Relaxed structures: TiMo3S2Te6

Hydrostatic pressure was applied to TiMo3S2Te6. The atoms and the lattice relaxed at each pressure.

TiMo3S2Te6 (P3m1), relaxed in rev-vdW-DF2 (Quantum ESPRESSO):
{"group": "P3m1", "cell": {"a": 3.468, "c": 27.323}, "sites": [["Mo", "1b", "1/3", "2/3", 0.6102], ["Mo", "1c", "2/3", "1/3", 0.3727], ["Mo", "1c", "2/3", "1/3", 0.8721], ["S", "1b", "1/3", "2/3", 0.3202], ["S", "1c", "2/3", "1/3", 0.5576], ["Te", "1b", "1/3", "2/3", 0.4415], ["Te", "1b", "1/3", "2/3", 0.8046], ["Te", "1b", "1/3", "2/3", 0.94], ["Te", "1c", "2/3", "1/3", 0.0649], ["Te", "1c", "2/3", "1/3", 0.2033], ["Te", "1c", "2/3", "1/3", 0.6789], ["Ti", "1b", "1/3", "2/3", 0.1341]]}

TiMo3S2Te6 (P3m1), at 1.5 GPa, relaxed in r2SCAN+rVV10 (VASP):
{"group": "P3m1", "cell": {"a": 3.455, "c": 26.841}, "sites": [["Mo", "1b", "1/3", "2/3", 0.6103], ["Mo", "1c", "2/3", "1/3", 0.3727], ["Mo", "1c", "2/3", "1/3", 0.8722], ["S", "1b", "1/3", "2/3", 0.3195], ["S", "1c", "2/3", "1/3", 0.557], ["Te", "1b", "1/3", "2/3", 0.4417], ["Te", "1b", "1/3", "2/3", 0.8043], ["Te", "1b", "1/3", "2/3", 0.9404], ["Te", "1c", "2/3", "1/3", 0.0648], ["Te", "1c", "2/3", "1/3", 0.2036], ["Te", "1c", "2/3", "1/3", 0.6793], ["Ti", "1b", "1/3", "2/3", 0.1342]]}

TiMo3S2Te6 (P3m1), at 1.5 GPa, relaxed in rev-vdW-DF2 (Quantum ESPRESSO):
{"group": "P3m1", "cell": {"a": 3.443, "c": 26.768}, "sites": [["Mo", "1b", "1/3", "2/3", 0.6102], ["Mo", "1c", "2/3", "1/3", 0.3727], ["Mo", "1c", "2/3", "1/3", 0.8719], ["S", "1b", "1/3", "2/3", 0.319], ["S", "1c", "2/3", "1/3", 0.5564], ["Te", "1b", "1/3", "2/3", 0.4431], ["Te", "1b", "1/3", "2/3", 0.8028], ["Te", "1b", "1/3", "2/3", 0.9413], ["Te", "1c", "2/3", "1/3", 0.0633], ["Te", "1c", "2/3", "1/3", 0.2047], ["Te", "1c", "2/3", "1/3", 0.6805], ["Ti", "1b", "1/3", "2/3", 0.134]]}

TiMo3S2Te6 (P3m1), at 3 GPa, relaxed in r2SCAN+rVV10 (VASP):
{"group": "P3m1", "cell": {"a": 3.433, "c": 26.453}, "sites": [["Mo", "1b", "1/3", "2/3", 0.6103], ["Mo", "1c", "2/3", "1/3", 0.3726], ["Mo", "1c", "2/3", "1/3", 0.872], ["S", "1b", "1/3", "2/3", 0.3186], ["S", "1c", "2/3", "1/3", 0.5562], ["Te", "1b", "1/3", "2/3", 0.4428], ["Te", "1b", "1/3", "2/3", 0.8031], ["Te", "1b", "1/3", "2/3", 0.9414], ["Te", "1c", "2/3", "1/3", 0.0637], ["Te", "1c", "2/3", "1/3", 0.2047], ["Te", "1c", "2/3", "1/3", 0.6804], ["Ti", "1b", "1/3", "2/3", 0.1342]]}

TiMo3S2Te6 (P3m1), at 3 GPa, relaxed in rev-vdW-DF2 (Quantum ESPRESSO):
{"group": "P3m1", "cell": {"a": 3.421, "c": 26.401}, "sites": [["Mo", "1b", "1/3", "2/3", 0.6102], ["Mo", "1c", "2/3", "1/3", 0.3727], ["Mo", "1c", "2/3", "1/3", 0.8717], ["S", "1b", "1/3", "2/3", 0.3181], ["S", "1c", "2/3", "1/3", 0.5555], ["Te", "1b", "1/3", "2/3", 0.4442], ["Te", "1b", "1/3", "2/3", 0.8016], ["Te", "1b", "1/3", "2/3", 0.9424], ["Te", "1c", "2/3", "1/3", 0.0623], ["Te", "1c", "2/3", "1/3", 0.2058], ["Te", "1c", "2/3", "1/3", 0.6816], ["Ti", "1b", "1/3", "2/3", 0.134]]}

TiMo3S2Te6 (P3m1), at 4.5 GPa, relaxed in r2SCAN+rVV10 (VASP):
{"group": "P3m1", "cell": {"a": 3.413, "c": 26.167}, "sites": [["Mo", "1b", "1/3", "2/3", 0.6103], ["Mo", "1c", "2/3", "1/3", 0.3726], ["Mo", "1c", "2/3", "1/3", 0.872], ["S", "1b", "1/3", "2/3", 0.3179], ["S", "1c", "2/3", "1/3", 0.5555], ["Te", "1b", "1/3", "2/3", 0.4437], ["Te", "1b", "1/3", "2/3", 0.8022], ["Te", "1b", "1/3", "2/3", 0.9422], ["Te", "1c", "2/3", "1/3", 0.0628], ["Te", "1c", "2/3", "1/3", 0.2054], ["Te", "1c", "2/3", "1/3", 0.6813], ["Ti", "1b", "1/3", "2/3", 0.1341]]}

TiMo3S2Te6 (P3m1), at 4.5 GPa, relaxed in rev-vdW-DF2 (Quantum ESPRESSO):
{"group": "P3m1", "cell": {"a": 3.4, "c": 26.13}, "sites": [["Mo", "1b", "1/3", "2/3", 0.6101], ["Mo", "1c", "2/3", "1/3", 0.3726], ["Mo", "1c", "2/3", "1/3", 0.8717], ["S", "1b", "1/3", "2/3", 0.3174], ["S", "1c", "2/3", "1/3", 0.5547], ["Te", "1b", "1/3", "2/3", 0.445], ["Te", "1b", "1/3", "2/3", 0.8007], ["Te", "1b", "1/3", "2/3", 0.9432], ["Te", "1c", "2/3", "1/3", 0.0616], ["Te", "1c", "2/3", "1/3", 0.2066], ["Te", "1c", "2/3", "1/3", 0.6824], ["Ti", "1b", "1/3", "2/3", 0.134]]}
